Computed properties of PbRu3O8 (Cmmm)

The starting structure is that of RuO2 (P4_2/mnm), with 1/4 of the Ru replaced by Pb in one ordered arrangement.

Method
Structure relaxed by PBE in the program GPAW. Relaxed separately: the machine-learned potential SevenNet-0 and LDA (VASP).

Computing times, on virtual CPUs of a shared server
Method | k-points | One run
PBE (GPAW) | 7×7×5 | 2.7 min on 6 CPUs
LDA (VASP) | 7×7×5 | not given
r2SCAN (VASP) | 7×7×5 | not given
SevenNet-0 | n/a | under 1 s on 1 CPU
One run is the wall time to compute the 12-atom cell from scratch, at fixed geometry with those k-points, plus any analysis of its bands, orbitals and charges, which differs between methods.

The density of states is a broadened average over interpolated bands, and can be 20% or more from the value at the Fermi level itself. The k-mesh alone can make changes of about 3% in the density of states, so its trend here is hardly resolved.

Structure
data_PbRu3O8
_symmetry_space_group_name_H-M 'Cmmm'
_symmetry_Int_Tables_number 65
_cell_length_a 6.555
_cell_length_b 6.667
_cell_length_c 6.397
_cell_angle_alpha 90
_cell_angle_beta 90
_cell_angle_gamma 90
loop_
_atom_site_label
_atom_site_fract_x
_atom_site_fract_y
_atom_site_fract_z
O1 0 0.1701 0
O2 0.2949 0 0.2775
O3 0 0.1996 0.5
Ru1 0 0 0.2602
Ru2 0 0.5 0.5
Pb1 0 0.5 0

Properties
Formation energy (eV/atom): PBE gives −0.947, SevenNet-0 gives −0.976, LDA gives −1.361
Volume per atom (Å³): PBE gives 11.65, SevenNet-0 gives 11.81, LDA gives 11.04
Bulk modulus (GPa): SevenNet-0 gives 182
Density of states within 0.4 eV of E_F (states/eV per atom): PBE gives 0.62, LDA gives 0.57

It has no band gap in PBE, and the states at the Fermi level are mainly Ru d and O p. The tight-binding model GFN1-xTB disagrees on the bulk modulus, giving 84 GPa.

Stability
At 0 K, SevenNet-0 finds no imaginary vibration in a supercell of 48 atoms.